Crystal record: Sr4Mg3MnF16 (Cm)

The starting structure is that of Ba3SrMg4F16 (Cm), with the Mg on one of its sites replaced by Mn, and Ba replaced by Sr.

Method
VASP relaxed the atoms and the lattice in PBE+U, with PBE PAW potentials (F, Mg, Mn_pv, Sr_sv), a 520 eV cutoff, Gaussian smearing of 0.05 eV, U = 3.9 eV on Mn d and 6×6×6 k-points along the computed cell's own vectors. r2SCAN was run once at that geometry, with no U, from the same starting spins. The spins are collinear and spin–orbit coupling is left out, so no moment has an orbital part. An atom's moment is the part within a sphere round it, so the atoms' moments needn't add up to the cell's. In a test, such moments on V to Ni lay typically 0.2 to 0.4 μB from measured ordered moments.

Computing times, on virtual CPUs of a shared server
Method | k-points | Work | Runs | Total CPU time
PBE+U (VASP) | 6×6×6 | 1 cell of 24 atoms, relaxed | 2 | 3.5 h
r2SCAN (VASP) | 6×6×6 | 1 cell of 24 atoms, fixed geometry | 1 | 4.6 h
A total includes any relaxation, mostly from another method's geometry, and further runs for band edges, spin states, other properties or references, whose cells and meshes can differ.

The PBE+U formation energy is against the pure elements, each relaxed by the same method but with no U on Mn. It includes the fitted corrections of Wang et al. (2021) that the Materials Project uses: −0.462 eV for each F and −1.668 eV for each Mn. In a test on known compounds, such values lay typically 0.05 eV per atom from measured enthalpies, and over 0.18 in one case of ten. It doesn't show whether the crystal is stable against other compounds.

Structure
The crystal is monoclinic, Cm (No. 8), with a = 18.776 Å, b = 4.017 Å, c = 11.474 Å, β = 127.5°. These and the sites are of the conventional cell, and the computed one has 24 atoms.

Element | Site | Position | Spin moment in PBE+U (μB) | Spin moment in r2SCAN (μB)
F | 2a | 0.1612, 0, 0.6170 | 0.00 | 0.00
F | 2a | 0.1664, 0, 0.1092 | 0.02 | 0.04
F | 2a | 0.8444, 0, 0.5408 | 0.00 | 0.00
F | 2a | 0.8394, 0, 0.0407 | 0.00 | 0.00
F | 2a | 0.0348, 0, 0.3087 | 0.02 | 0.02
F | 2a | 0.0343, 0, 0.7963 | 0.00 | 0.00
F | 2a | 0.9584, 0, 0.9659 | 0.02 | 0.03
F | 2a | 0.9670, 0, 0.4786 | 0.00 | 0.00
F | 2a | 0.5852, 0, 0.2015 | 0.05 | 0.06
F | 2a | 0.5866, 0, 0.6927 | 0.00 | 0.00
F | 2a | 0.4122, 0, 0.7660 | 0.00 | 0.00
F | 2a | 0.4121, 0, 0.2697 | 0.00 | 0.00
F | 2a | 0.2058, 0, 0.4029 | 0.02 | 0.03
F | 2a | 0.2008, 0, 0.8874 | 0.00 | 0.00
F | 2a | 0.7968, 0, 0.7312 | 0.00 | 0.00
F | 2a | 0.8000, 0, 0.2406 | 0.00 | 0.00
Mg | 2a | 0.0818, 0, 0.6769 | 0.00 | 0.00
Mg | 2a | 0.9155, 0, 0.7551 | 0.00 | 0.00
Mg | 2a | 0.9155, 0, 0.2610 | 0.00 | 0.00
Mn | 2a | 0.0827, 0, 0.1737 | 4.67 | 4.61
Sr | 2a | 0.6672, 0, 0.9772 | 0.00 | 0.00
Sr | 2a | 0.3406, 0, 0.4082 | 0.00 | 0.00
Sr | 2a | 0.3355, 0, 0.8956 | 0.00 | 0.00
Sr | 2a | 0.6559, 0, 0.4783 | 0.00 | 0.00

Results
Net spin moment of the 24-atom cell: PBE+U gives 5.00 μB, r2SCAN gives 5.00 μB
Formation energy: PBE+U gives −3.910 eV/atom
Volume: PBE+U gives 14.30 Å³ per atom

In PBE+U the state given has parallel spins, and a gap at the computed k-points. Its spins started with sizes of 5 μB on Mn. The crystal was relaxed from a start with parallel spins. No other order was tried, so the true one is left open. The relaxation kept the symmetry of the atoms and their starting spins. Any distortions of under 0.02 Å were then averaged out.